Relaxed structures: CsBi2

In CsBi2, every Cs atom was replaced by Na or Rb. Each began in the structure of CsBi2, and the atoms and the lattice relaxed within its symmetry.

CsBi2 (Fd-3m), relaxed in LDA (GPAW):
{"group": "Fd-3m", "origin": 2, "cell": {"a": 9.519}, "sites": [["Bi", "16c", 0, 0, 0], ["Cs", "8b", 0.125, 0.125, 0.625]]}

CsBi2 (Fd-3m), relaxed in r2SCAN+D4 (VASP):
{"group": "Fd-3m", "origin": 2, "cell": {"a": 9.744}, "sites": [["Bi", "16c", 0, 0, 0], ["Cs", "8b", 0.125, 0.125, 0.625]]}

CsBi2 (Fd-3m), relaxed in PBE+D3 (CP2K):
{"group": "Fd-3m", "origin": 2, "cell": {"a": 9.804}, "sites": [["Bi", "16c", 0, 0, 0], ["Cs", "8b", 0.125, 0.125, 0.625]]}

NaBi2 (Fd-3m), relaxed in LDA (GPAW):
{"group": "Fd-3m", "origin": 2, "cell": {"a": 9.2}, "sites": [["Bi", "16c", 0, 0, 0], ["Na", "8b", 0.125, 0.125, 0.625]]}

NaBi2 (Fd-3m), relaxed in PBE+D3 (CP2K):
{"group": "Fd-3m", "origin": 2, "cell": {"a": 9.398}, "sites": [["Bi", "16c", 0, 0, 0], ["Na", "8b", 0.125, 0.125, 0.625]]}

RbBi2 (Fd-3m), relaxed in LDA (GPAW):
{"group": "Fd-3m", "origin": 2, "cell": {"a": 9.41}, "sites": [["Bi", "16c", 0, 0, 0], ["Rb", "8b", 0.125, 0.125, 0.625]]}

RbBi2 (Fd-3m), relaxed in r2SCAN+D4 (VASP):
{"group": "Fd-3m", "origin": 2, "cell": {"a": 9.603}, "sites": [["Bi", "16c", 0, 0, 0], ["Rb", "8b", 0.125, 0.125, 0.625]]}

RbBi2 (Fd-3m), relaxed in PBE+D3 (CP2K):
{"group": "Fd-3m", "origin": 2, "cell": {"a": 9.672}, "sites": [["Bi", "16c", 0, 0, 0], ["Rb", "8b", 0.125, 0.125, 0.625]]}

RbBi2 (Fd-3m), held on the lattice of CsBi2, relaxed in PBEsol (VASP):
{"group": "Fd-3m", "origin": 2, "cell": {"a": 9.639}, "sites": [["Bi", "16c", 0, 0, 0], ["Rb", "8b", 0.125, 0.125, 0.625]]}

RbBi2 (Fd-3m), held on the lattice of CsBi2, relaxed in LDA (GPAW):
{"group": "Fd-3m", "origin": 2, "cell": {"a": 9.519}, "sites": [["Bi", "16c", 0, 0, 0], ["Rb", "8b", 0.125, 0.125, 0.625]]}

RbBi2 (Fd-3m), held on the lattice of CsBi2, relaxed in PBE+D3 (CP2K):
{"group": "Fd-3m", "origin": 2, "cell": {"a": 9.804}, "sites": [["Bi", "16c", 0, 0, 0], ["Rb", "8b", 0.125, 0.125, 0.625]]}
